Relaxed structures: NaAg2BiBr6

One point defect at a time was put into NaAg2BiBr6: H interstitial; O interstitial. The perfect cell has 30 atoms. Its lattice was held, and the atoms relaxed.

NaAg2BiBr6 (R3), relaxed in LDA (CP2K):
{"group": "R3", "cell": {"a": 7.163, "c": 18.976}, "sites": [["Ag", "3a", 0, 0, 0.2953], ["Ag", "3a", 0, 0, 0.8068], ["Bi", "3a", 0, 0, 0.4915], ["Br", "9b", 0.0052, 0.3149, 0.8997], ["Br", "9b", 0.0103, 0.6363, 0.0627], ["Na", "3a", 0, 0, 0.006]]}

A neutral H interstitial in NaAg2BiBr6 (R3), 30-atom cell, relaxed in r2SCAN (our DFT code):
31
Lattice="3.6333 6.293 0 3.6333 -6.293 0 0 0 -19.8057" pbc="T T T"
Na 3.632 -6.288 -19.66
Br 4.849 -3.938 -18.473
Br 1.427 -2.224 -18.473
Br 4.622 -0.117 -18.473
Ag 3.632 2.102 -17.261
Bi 3.632 -2.093 -16.049
Br 2.247 0.334 -15.395
Br 5.857 1.787 -15.395
Br 2.793 4.187 -15.395
H 3.632 -2.093 -14.135
Ag 3.632 -6.288 -13.648
Na 3.632 2.102 -13.41
Ag 3.632 -2.093 -12.303
Br 5.034 0.118 -11.804
Br 1.213 1.881 -11.804
Br 4.651 4.309 -11.804
Bi 3.632 -6.288 -9.793
Br 2.48 -4.14 -8.437
Br 5.982 -2.068 -8.437
Br 2.436 -0.071 -8.437
Ag 3.632 2.102 -7.144
Na 3.632 -2.093 -6.538
Br 4.854 0.237 -5.139
Br 1.406 1.977 -5.139
Br 4.637 4.093 -5.139
Ag 3.632 -6.288 -3.649
Bi 3.632 2.102 -3.324
Br 2.547 -4.23 -1.918
Br 6.027 -1.964 -1.918
Br 2.324 -0.084 -1.918
Ag 3.632 -2.093 -0.348

A neutral H interstitial in NaAg2BiBr6 (R3), 30-atom cell, relaxed in PBEsol (our DFT code):
31
Lattice="3.5966 6.2294 0 3.5966 -6.2294 0 0 0 -19.4703" pbc="T T T"
Na 3.596 -6.225 -19.25
Br 4.841 -3.848 -18.16
Br 1.435 -2.262 -18.16
Br 4.511 -0.105 -18.16
Ag 3.596 2.081 -16.885
Bi 3.596 -2.072 -15.868
Br 2.186 0.337 -15.159
Br 5.811 1.732 -15.159
Br 2.79 4.174 -15.159
H 3.596 -2.072 -13.92
Ag 3.596 -6.225 -13.425
Na 3.596 2.081 -13.187
Ag 3.596 -2.072 -12.136
Br 5.003 0.077 -11.614
Br 1.156 1.865 -11.614
Br 4.628 4.302 -11.614
Bi 3.596 -6.225 -9.606
Br 2.418 -4.07 -8.288
Br 5.915 -2.093 -8.288
Br 2.454 -0.052 -8.288
Ag 3.596 2.081 -7.008
Na 3.596 -2.072 -6.378
Br 4.852 0.278 -5.057
Br 1.405 1.895 -5.057
Br 4.529 4.071 -5.057
Ag 3.596 -6.225 -3.562
Bi 3.596 2.081 -3.241
Br 2.565 -4.184 -1.883
Br 5.941 -1.908 -1.883
Br 2.282 -0.122 -1.883
Ag 3.596 -2.072 -0.377

A neutral H interstitial in NaAg2BiBr6 (R3), 30-atom cell, relaxed in LDA (CP2K):
31
Lattice="3.5814 6.2032 0 3.5814 -6.2032 0 0 0 -18.976" pbc="T T T"
Na 3.581 -6.198 -18.721
Br 4.828 -3.844 -17.746
Br 1.414 -2.253 -17.746
Br 4.499 -0.092 -17.746
Ag 3.581 2.072 -16.49
Bi 3.581 -2.063 -15.391
Br 2.161 0.351 -14.768
Br 5.781 1.703 -14.768
Br 2.8 4.163 -14.768
H 3.581 -2.063 -13.476
Ag 3.581 -6.198 -13.056
Na 3.581 2.072 -12.861
Ag 3.581 -2.063 -11.692
Br 4.96 0.109 -11.282
Br 1.19 1.86 -11.282
Br 4.592 4.249 -11.282
Bi 3.581 -6.198 -9.299
Br 2.451 -3.953 -8.088
Br 5.782 -2.096 -8.088
Br 2.509 -0.14 -8.088
Ag 3.581 2.072 -6.975
Na 3.581 -2.063 -6.036
Br 4.866 0.3 -5.006
Br 1.403 1.846 -5.006
Br 4.473 4.072 -5.006
Ag 3.581 -6.198 -3.511
Bi 3.581 2.072 -3.166
Br 2.579 -4.169 -1.86
Br 5.906 -1.877 -1.86
Br 2.257 -0.142 -1.86
Ag 3.581 -2.063 -0.394

A neutral O interstitial in NaAg2BiBr6 (R3), 30-atom cell, relaxed in r2SCAN (our DFT code):
31
Lattice="3.6333 6.293 0 3.6333 -6.293 0 0 0 -19.8057" pbc="T T T"
Br 5.183 -3.297 -19.442
Br 1.441 -2.014 -18.46
Br 4.646 0.107 -18.368
O 4.506 -3.697 -17.729
Na 3.74 -5.855 -17.291
Ag 3.642 2.291 -17.001
Bi 3.676 -1.97 -16.676
Br 2.638 4.363 -15.314
Br 2.312 0.42 -15.232
Br 5.988 2.198 -15.143
Ag 3.659 -6.145 -13.655
Na 3.6 2.208 -13.267
Br 1.215 -1.849 -11.899
Br 4.993 -0.024 -11.908
Br 4.717 -4.209 -11.777
Ag 3.621 -2.027 -10.418
Bi 7.235 0.018 -10.065
Br 2.402 -4.107 -8.64
Br 5.939 -2.086 -8.622
Br 2.436 -0.131 -8.608
Ag 3.584 2.065 -7.278
Na 3.594 -2.199 -6.67
Br 4.866 0.053 -5.417
Br 1.304 1.851 -5.44
Br 4.653 3.996 -5.34
Ag 3.579 6.179 -3.874
Bi 3.578 1.923 -3.625
Br 2.444 4.081 -2.165
Br 2.139 0.021 -2.056
Br 5.875 1.678 -1.99
Ag 3.064 -2.231 -1.1

A neutral O interstitial in NaAg2BiBr6 (R3), 30-atom cell, relaxed in PBEsol (our DFT code):
31
Lattice="3.5966 6.2294 0 3.5966 -6.2294 0 0 0 -19.4703" pbc="T T T"
Br 5.154 -3.103 -19.266
Br 1.365 -2.035 -18.091
Br 4.536 0.168 -18.052
O 4.588 -3.591 -17.487
Na 3.731 -5.717 -17.084
Ag 3.542 2.254 -16.634
Bi 3.681 -1.949 -16.376
Br 2.625 4.329 -15.005
Br 2.273 0.392 -14.938
Br 5.927 2.157 -14.89
Ag 3.606 -6.059 -13.414
Na 3.57 2.175 -12.994
Br 1.259 -1.798 -11.714
Br 4.949 -0.092 -11.712
Br 4.619 -4.143 -11.579
Ag 3.583 -2.014 -10.191
Bi 7.167 0.005 -9.892
Br 2.35 -4.048 -8.502
Br 5.878 -2.116 -8.479
Br 2.455 -0.129 -8.461
Ag 3.558 2.035 -7.167
Na 3.566 -2.193 -6.515
Br 4.895 0.074 -5.362
Br 1.311 1.745 -5.394
Br 4.554 3.95 -5.276
Ag 3.585 6.107 -3.812
Bi 3.555 1.858 -3.576
Br 2.394 4.075 -2.215
Br 2.111 -0.037 -2.014
Br 5.862 1.65 -1.983
Ag 2.841 -2.256 -0.897
